Relaxed structures: Mn2SeTe

Biaxial strain was applied to Mn2SeTe in the (010) plane. Positive strain is tensile. Indices refer to the conventional cell of the ordered crystal (Cm). The atoms and the rest of the lattice relaxed, so that the only stress is the imposed one.

Mn2SeTe (Cm), -2% biaxial strain in the (010) plane, spin-polarized, relaxed in PBEsol (VASP):
{"group": "Pm", "cell": {"a": 6.918, "b": 4.301, "c": 7.004, "beta": 107.07}, "sites": [["Mn", "1a", 0.0364, 0, 0.9973], ["Mn", "1a", 0.4735, 0, 0.5002], ["Mn", "1b", 0.0363, 0.5, 0.4973], ["Mn", "1b", 0.4735, 0.5, 0.0001], ["Se", "1a", 0.1071, 0, 0.3625], ["Se", "1b", 0.1072, 0.5, 0.8625], ["Te", "1a", 0.6331, 0, 0.8901], ["Te", "1b", 0.6329, 0.5, 0.39]]}

Mn2SeTe (Cm), -1% biaxial strain in the (010) plane, spin-polarized, relaxed in PBEsol (VASP):
{"group": "Cm", "cell": {"a": 7.076, "b": 4.261, "c": 6.989, "beta": 107.07}, "sites": [["Mn", "2a", 0.0011, 0.5, 0.4735], ["Mn", "2a", 0.4989, 0.5, 0.0332], ["Se", "2a", 0.3624, 0, 0.11], ["Te", "2a", 0.3877, 0.5, 0.6334]]}

Mn2SeTe (Cm), +1% biaxial strain in the (010) plane, spin-polarized, relaxed in PBEsol (VASP):
{"group": "Cm", "cell": {"a": 7.219, "b": 4.177, "c": 7.13, "beta": 107.07}, "sites": [["Mn", "2a", 0.0018, 0, 0.0273], ["Mn", "2a", 0.003, 0.5, 0.4732], ["Se", "2a", 0.362, 0, 0.1152], ["Te", "2a", 0.3832, 0.5, 0.6342]]}

Mn2SeTe (Cm), +2% biaxial strain in the (010) plane, spin-polarized, relaxed in PBEsol (VASP):
{"group": "Cm", "cell": {"a": 7.29, "b": 4.135, "c": 7.2, "beta": 107.07}, "sites": [["Mn", "2a", 0.4963, 0, 0.527], ["Mn", "2a", 0.4967, 0.5, 0.9751], ["Se", "2a", 0.138, 0.5, 0.8825], ["Te", "2a", 0.119, 0, 0.3654]]}

Mn2SeTe (Cm), +2% biaxial strain in the (010) plane, other dimensions held, spin-polarized, relaxed in PBEsol (VASP):
{"group": "Cm", "cell": {"a": 7.29, "b": 4.219, "c": 7.2, "beta": 107.07}, "sites": [["Mn", "2a", 0.4965, 0.5, 0.9745], ["Mn", "2a", 0.4991, 0, 0.5252], ["Se", "2a", 0.135, 0.5, 0.8832], ["Te", "2a", 0.1194, 0, 0.3671]]}
